Na2CoF4 (P21/c)

The starting structure is that of Na2BeF4 (P21/c), with Be replaced by Co.

VASP relaxed the atoms and the lattice in PBE+U, with PBE PAW potentials (F, Na_pv, Co), a 520 eV cutoff, Gaussian smearing of 0.05 eV, U = 3.32 eV on Co d and 5×3×3 k-points along the computed cell's own vectors. r2SCAN was run once at that geometry, with no U, from the same starting spins. The spins are collinear and spin–orbit coupling is left out, so no moment has an orbital part. An atom's moment is the part within a sphere round it, so the atoms' moments needn't add up to the cell's. In a test, such moments on V to Ni lay typically 0.2 to 0.4 μB from measured ordered moments. In a test, a search of spin orders like the one below ended with antiparallel spins for three in four known antiferromagnets, and with parallel ones for seven in eight ferromagnets.

Computing times, on virtual CPUs of a shared Intel Xeon server
Method | k-points | Work | Runs | Total CPU time
PBE+U (VASP) | 5×3×3 | 1 cell of 28 atoms, relaxed | 5 | 9.1 h
r2SCAN (VASP) | 5×3×3 | 1 cell of 28 atoms, fixed geometry | 1 | 3.2 h
A total includes any relaxation, mostly from another method's geometry, and further runs for band edges, spin states, other properties or references, whose cells and meshes can differ.

The atoms moved far, or the cell changed much in shape, as it relaxed. So its bonds may not be those of the starting structure. The PBE+U formation energy is against the pure elements, each relaxed by the same method but with no U on Co. It includes the fitted corrections of Wang et al. (2021) that the Materials Project uses: −0.462 eV for each F and −1.638 eV for each Co. In a test on known compounds, such values lay typically 0.05 eV per atom from measured enthalpies, and over 0.18 in one case of ten. It doesn't show whether the crystal is stable against other compounds.

Net spin moment of the 28-atom cell: PBE+U gives 12.00 μB, r2SCAN gives 12.00 μB
Formation energy: PBE+U gives −2.667 eV/atom
Volume: PBE+U gives 15.48 Å³ per atom

In PBE+U the state given has parallel spins, and a gap at the computed k-points. Its spins started with sizes of 4 μB on Co. The crystal was first relaxed from a start with parallel spins, and two other patterns of signs were then tried at that geometry. The first state is the one given. The nearest other had antiparallel spins that cancel, and lay within 1 meV per atom of Co of it, above or below. So small a difference leaves the true order open. The relaxation kept the symmetry of the atoms and their starting spins. Any distortions of under 0.02 Å were then averaged out.

The crystal is monoclinic (P21/c). Its 28-atom cell in extended XYZ format, in Å:
28
Lattice="5.7448 0 -0.4619 0 7.6988 0 -4.9757 0 10.1984" pbc="T T T"
F 0.956 6.293 4.332
F 2.301 2.444 0.306
F -0.187 1.406 5.405
F -1.531 5.255 9.431
F 3.794 6.811 1.711
F 1.306 4.738 6.81
F -0.537 2.961 2.926
F -3.024 0.888 8.026
F 0.195 7.473 8.527
F -1.913 3.623 6.308
F 0.574 0.226 1.209
F 2.683 4.076 3.428
F 0.338 5.129 0.784
F 2.919 1.28 3.854
F 0.431 2.569 8.953
F -2.15 6.419 5.883
Na 1.507 2.245 2.439
Na 1.75 6.094 2.198
Na -0.738 5.454 7.297
Na -0.981 1.604 7.538
Na 4.333 3.495 0.497
Na -1.076 7.344 4.141
Na -3.564 4.204 9.24
Na 1.846 0.354 5.596
Co -1.484 2.714 4.588
Co 2.253 4.985 5.149
Co -3.972 1.135 9.687
Co 4.741 6.564 0.049

Spin moments in μB, in the same order of atoms:
PBE+U: 0.04 0.04 0.04 0.04 0.04 0.04 0.04 0.04 0.05 0.05 0.05 0.05 0.04 0.04 0.04 0.04 0.00 0.00 0.00 0.00 0.00 0.00 0.00 0.00 2.77 2.77 2.77 2.77
r2SCAN: 0.04 0.04 0.04 0.04 0.05 0.05 0.05 0.05 0.06 0.06 0.06 0.06 0.05 0.05 0.05 0.05 0.00 0.00 0.00 0.00 0.00 0.00 0.00 0.00 2.73 2.73 2.73 2.73